Crystal record: Co8Cu (I4/mmm)

The starting structure is a calculated one from the Alexandria database (agm003266948).

Method
We optimised the atoms and lattice with plane-wave PBEsol in our DFT code, keeping the symmetry. We then ran r2SCAN (VASP) on the result. For comparison we relaxed it with the hybrid HSE06 (our DFT code) and the machine-learned potential PET-OMat-S.

Computing times, on virtual CPUs of a shared AMD EPYC server
Method | k-points | One run
PBEsol (our DFT code) | 10×10×10 | 2.1 min on 1 CPU
r2SCAN (VASP) | 10×10×10 | not given
TM (VASP) | 10×10×10 | not given
HSE06 (our DFT code) | 10×10×10 | 1.7 min on 16 CPUs
PET-OMat-S | n/a | under 1 s on 1 CPU
One run is the wall time to compute the 9-atom cell from scratch, at fixed geometry with those k-points, plus any analysis of its bands, orbitals and charges, which differs between methods.

HSE06 tends to make a metal's bands too wide and its moments too large, so a GGA is often nearer to measurement. The density of states is a broadened average over interpolated bands, and can be 20% or more from the value at the Fermi level itself. The spins were started parallel, and another order may lie lower.

Structure
The crystal is tetragonal, I4/mmm (No. 139), with a = 7.355 Å, c = 3.492 Å. Its sites are Co 8h (0.331, 0.331, 0), 8i (0, 0.337, 0); Cu 2a (0, 0, 0).

Properties
Property | Method and value
Formation energy (eV/atom) | PBEsol gives 0.057, PET-OMat-S gives 0.054
Spin moment per atom (μB) | PBEsol gives 1.41, HSE06 gives 1.82, r2SCAN gives 1.59
Volume per atom (Å³) | PBEsol gives 10.49, PET-OMat-S gives 10.94
Bulk modulus (GPa) | PBEsol gives 231, PET-OMat-S gives 174
Density of states at E_F (states/eV per atom) | PBEsol gives 1.03, HSE06 gives 0.28, r2SCAN gives 0.65
Shear modulus (GPa) | PBEsol gives 107, PET-OMat-S gives 85
Debye temperature from elasticity (K) | PBEsol gives 511, PET-OMat-S gives 459
Highest phonon at Γ (cm⁻¹) | PBEsol gives 278, PET-OMat-S gives 259

It has no band gap in PBEsol, and the states at the Fermi level are mainly Co d. It has none in HSE06 either.

Stability
At 0 K, PBEsol finds no imaginary vibration at the zone centre. In PBEsol it is unstable against its elements.